Relaxed structures: Lu4S5O

Films of Lu4S5O with (100) faces were cut to different thicknesses. Each has the bulk's composition, and bare surfaces. Indices refer to the conventional cell of the ordered crystal (C2). The in-plane lattice was held at the bulk's, and all atoms relaxed.

The (100) surface of Lu4S5O (C2), 4.9 Å film, relaxed in r2SCAN:
10
Lattice="6.793 0 0 0 6.4618 0 0 0 16.0158" pbc="T T F"
S 5.643 4.197 6.403
S 2.177 5.558 6.467
Lu 4.523 6.384 7.16
Lu 1.43 3.23 7.415
S 6.543 1.303 8.008
O 3.147 1.961 8.008
Lu 4.864 3.23 8.601
Lu 1.771 6.384 8.856
S 4.117 5.558 9.549
S 0.651 4.197 9.613

The (100) surface of Lu4S5O (C2), 4.9 Å film, relaxed in PBEsol:
10
Lattice="6.7168 0 0 0 6.3897 0 0 0 16.0158" pbc="T T F"
S 5.583 4.146 6.409
S 2.126 5.504 6.472
Lu 4.46 6.327 7.158
Lu 1.412 3.196 7.417
S 6.47 1.288 8.008
O 3.112 1.901 8.008
Lu 4.812 3.196 8.599
Lu 1.763 6.327 8.858
S 4.097 5.504 9.544
S 0.641 4.146 9.607

The (100) surface of Lu4S5O (C2), 9.8 Å film, relaxed in r2SCAN:
20
Lattice="6.793 0 0 0 6.4618 0 0 0 20.9241" pbc="T T F"
S 5.62 3.905 6.384
S 2.272 5.643 6.47
Lu 4.703 6.065 7.059
Lu 1.323 3.389 7.367
S 6.5 1.265 7.877
O 2.912 2.107 8.176
Lu 4.738 2.977 8.82
Lu 1.867 0.298 8.928
S 0.595 4.401 9.545
S 4.138 5.491 9.521
S 1.804 1.17 11.379
S 5.054 2.26 11.403
Lu 0.532 3.529 11.996
Lu 4.453 6.208 12.104
O 6.279 5.338 12.748
S 2.691 4.496 13.047
Lu 1.076 0.158 13.557
Lu 4.488 2.834 13.865
S 3.571 0.674 14.54
S 0.127 2.412 14.454

The (100) surface of Lu4S5O (C2), 9.8 Å film, relaxed in PBEsol:
20
Lattice="6.7168 0 0 0 6.3897 0 0 0 20.9241" pbc="T T F"
S 5.542 3.844 6.403
S 2.213 5.601 6.483
Lu 4.632 6 7.073
Lu 1.31 3.355 7.375
S 6.428 1.251 7.871
O 2.88 2.076 8.185
Lu 4.697 2.94 8.836
Lu 1.839 0.296 8.942
S 0.565 4.347 9.542
S 4.097 5.434 9.521
S 1.807 1.152 11.382
S 4.992 2.239 11.403
Lu 0.532 3.491 11.982
Lu 4.391 6.135 12.088
O 6.208 5.271 12.739
S 2.66 4.445 13.053
Lu 1.061 0.161 13.549
Lu 4.456 2.805 13.851
S 0.158 2.406 14.441
S 3.546 0.649 14.521

The (100) surface of Lu4S5O (C2), 14.7 Å film, relaxed in r2SCAN:
30
Lattice="6.793 0 0 0 6.4618 0 0 0 25.8323" pbc="T T F"
S 5.63 3.912 6.378
S 2.274 5.652 6.469
Lu 4.71 6.073 7.045
Lu 1.333 3.392 7.358
S 6.512 1.269 7.862
O 2.912 2.12 8.2
Lu 4.755 2.989 8.824
Lu 1.876 0.308 8.931
S 0.595 4.395 9.54
S 4.152 5.513 9.506
S 1.687 0.975 11.449
S 5.018 2.296 11.387
Lu 0.58 3.321 11.875
Lu 4.368 6.3 12.086
S 2.648 4.493 12.916
O 6.044 5.098 12.916
Lu 0.928 6.3 13.746
Lu 4.716 3.321 13.958
S 3.608 0.975 14.384
S 0.278 2.296 14.445
S 4.701 4.395 16.293
S 1.144 5.513 16.326
Lu 3.42 0.308 16.901
Lu 0.541 2.989 17.008
O 2.384 2.12 17.632
S 5.577 1.269 17.97
Lu 3.963 3.392 18.474
Lu 0.586 6.073 18.787
S 3.022 5.652 19.364
S 6.459 3.912 19.455

The (100) surface of Lu4S5O (C2), 14.7 Å film, relaxed in PBEsol:
30
Lattice="6.7168 0 0 0 6.3897 0 0 0 25.8323" pbc="T T F"
S 5.552 3.855 6.409
S 2.215 5.617 6.497
Lu 4.64 6.011 7.071
Lu 1.318 3.368 7.384
S 6.439 1.259 7.87
O 2.877 2.098 8.224
Lu 4.711 2.955 8.851
Lu 1.848 0.314 8.96
S 4.108 5.457 9.516
S 0.562 4.352 9.553
S 4.932 2.275 11.398
S 1.668 0.942 11.469
Lu 0.56 3.277 11.87
Lu 4.317 6.215 12.08
S 2.618 4.422 12.916
O 5.977 5.015 12.916
Lu 0.919 6.215 13.753
Lu 4.676 3.277 13.963
S 3.569 0.942 14.363
S 0.304 2.275 14.434
S 4.675 4.352 16.28
S 1.128 5.457 16.316
Lu 3.389 0.314 16.873
Lu 0.525 2.955 16.981
O 2.36 2.098 17.608
S 5.515 1.259 17.962
Lu 3.919 3.368 18.448
Lu 0.596 6.011 18.762
S 3.022 5.617 19.335
S 6.401 3.855 19.423

The (100) surface of Lu4S5O (C2), 19.6 Å film, relaxed in r2SCAN:
40
Lattice="6.793 0 0 0 6.4618 0 0 0 30.7406" pbc="T T F"
S 5.635 3.914 6.366
S 2.277 5.656 6.457
Lu 4.714 6.076 7.029
Lu 1.336 3.397 7.351
S 6.516 1.271 7.851
O 2.915 2.125 8.191
Lu 4.759 2.991 8.815
Lu 1.879 0.312 8.919
S 0.597 4.4 9.532
S 4.156 5.516 9.49
S 1.698 0.975 11.439
S 5.025 2.301 11.378
Lu 0.592 3.314 11.866
Lu 4.377 6.302 12.063
S 2.656 4.497 12.898
O 6.039 5.102 12.926
Lu 0.934 6.304 13.747
Lu 4.73 3.344 13.955
S 3.629 0.97 14.364
S 0.293 2.316 14.432
S 1.108 5.547 16.308
S 4.565 4.2 16.376
Lu 3.463 0.113 16.786
Lu 0.467 3.073 16.993
S 5.537 1.266 17.842
O 2.154 1.871 17.815
Lu 3.817 3.071 18.677
Lu 0.808 0.083 18.875
S 6.496 4.206 19.302
S 3.168 5.532 19.363
S 0.803 1.169 21.208
S 4.037 2.285 21.251
Lu 6.314 3.543 21.821
Lu 3.434 6.222 21.925
O 5.278 5.356 22.55
S 1.678 4.502 22.89
Lu 0.065 0.166 23.39
Lu 3.479 2.845 23.711
S 5.917 2.425 24.284
S 2.559 0.683 24.374

The (100) surface of Lu4S5O (C2), 19.6 Å film, relaxed in PBEsol:
40
Lattice="6.7168 0 0 0 6.3897 0 0 0 30.7406" pbc="T T F"
S 5.558 3.859 6.41
S 2.22 5.624 6.498
Lu 4.646 6.017 7.066
Lu 1.322 3.376 7.389
S 6.444 1.265 7.871
O 2.881 2.106 8.227
Lu 4.717 2.96 8.854
Lu 1.853 0.321 8.96
S 4.113 5.463 9.511
S 0.565 4.36 9.558
S 4.939 2.283 11.402
S 1.681 0.947 11.471
Lu 0.572 3.273 11.873
Lu 4.329 6.22 12.068
S 2.628 4.429 12.907
O 5.974 5.022 12.937
Lu 0.928 6.221 13.763
Lu 4.69 3.307 13.974
S 3.589 0.941 14.355
S 0.316 2.294 14.432
S 1.068 5.489 16.309
S 4.512 4.136 16.386
Lu 3.411 0.112 16.767
Lu 0.457 3.026 16.977
S 5.473 1.234 17.834
O 2.128 1.828 17.804
Lu 3.773 3.025 18.673
Lu 0.812 0.078 18.867
S 6.421 4.141 19.269
S 3.162 5.478 19.339
S 0.819 1.166 21.182
S 3.988 2.268 21.23
Lu 6.248 3.516 21.781
Lu 3.385 6.155 21.886
O 5.22 5.301 22.513
S 1.658 4.46 22.869
Lu 0.063 0.181 23.352
Lu 3.455 2.822 23.674
S 5.882 2.429 24.243
S 2.543 0.664 24.331
